Relaxed structures: Nb5Mo4Ru

Films of Nb5Mo4Ru were cut with (110) or (101) faces. Each has the bulk's composition, and bare surfaces. Indices refer to the conventional cell of the ordered crystal (P4/mmm). On the cubic axes of the simpler crystal in which Mo and Ru aren't told apart, (110) is of the type {110} and (101) is of the type {510}. The in-plane lattice was held at the bulk's, and all atoms relaxed.

The (101) surface of Nb5Mo4Ru (P4/mmm), 12.5 Å film, relaxed in r2SCAN:
40
Lattice="16.3866 0 0 0 3.207 0 0 0 24.8637" pbc="T T F"
Mo 1.29 1.603 6.631
Nb 9.261 0 6.68
Nb 12.633 0 7.24
Mo 4.697 1.603 7.275
Nb 15.916 0 7.626
Ru 7.72 1.603 7.805
Nb 2.615 0 8.327
Mo 10.727 1.603 8.322
Nb 5.724 0 8.933
Mo 13.888 1.603 8.88
Mo 0.662 1.603 9.572
Nb 8.833 0 9.685
Nb 11.973 0 10.243
Mo 3.822 1.603 10.225
Nb 15.139 0 10.839
Ru 6.956 1.603 10.915
Nb 1.906 0 11.488
Mo 10.084 1.603 11.519
Nb 5.046 0 12.078
Mo 13.257 1.603 12.109
Nb 8.2 0 12.786
Mo 16.375 1.603 12.754
Mo 3.162 1.603 13.344
Nb 11.34 0 13.375
Ru 6.291 1.603 13.948
Nb 14.494 0 14.025
Nb 1.273 0 14.621
Mo 9.425 1.603 14.639
Nb 4.413 0 15.179
Mo 12.584 1.603 15.292
Nb 7.523 0 15.931
Mo 15.745 1.603 15.983
Nb 10.631 0 16.536
Mo 2.519 1.603 16.542
Ru 5.526 1.603 17.058
Nb 13.717 0 17.237
Nb 0.613 0 17.624
Mo 8.549 1.603 17.589
Nb 3.985 0 18.184
Mo 11.956 1.603 18.233

The (101) surface of Nb5Mo4Ru (P4/mmm), 12.5 Å film, relaxed in PBEsol:
40
Lattice="16.2607 0 0 0 3.1835 0 0 0 24.8637" pbc="T T F"
Nb 9.205 0 6.713
Mo 1.272 1.592 6.677
Nb 12.529 0 7.266
Mo 4.619 1.592 7.316
Nb 15.769 0 7.662
Ru 7.637 1.592 7.827
Mo 10.638 1.592 8.349
Nb 2.581 0 8.362
Mo 13.777 1.592 8.91
Nb 5.673 0 8.962
Mo 0.649 1.592 9.594
Nb 8.758 0 9.688
Mo 3.785 1.592 10.246
Nb 11.876 0 10.252
Nb 15.016 0 10.851
Ru 6.891 1.592 10.918
Nb 1.889 0 11.5
Mo 10.003 1.592 11.522
Nb 5.006 0 12.092
Mo 13.153 1.592 12.115
Mo 16.252 1.592 12.748
Nb 8.138 0 12.772
Mo 3.142 1.592 13.342
Nb 11.256 0 13.364
Ru 6.253 1.592 13.945
Nb 14.389 0 14.013
Nb 1.268 0 14.611
Mo 9.36 1.592 14.617
Nb 4.386 0 15.175
Mo 12.496 1.592 15.27
Nb 7.472 0 15.902
Mo 15.628 1.592 15.953
Nb 10.563 0 16.502
Mo 2.507 1.592 16.514
Ru 5.507 1.592 17.036
Nb 13.636 0 17.201
Mo 8.526 1.592 17.548
Nb 0.615 0 17.598
Nb 3.94 0 18.15
Mo 11.872 1.592 18.187
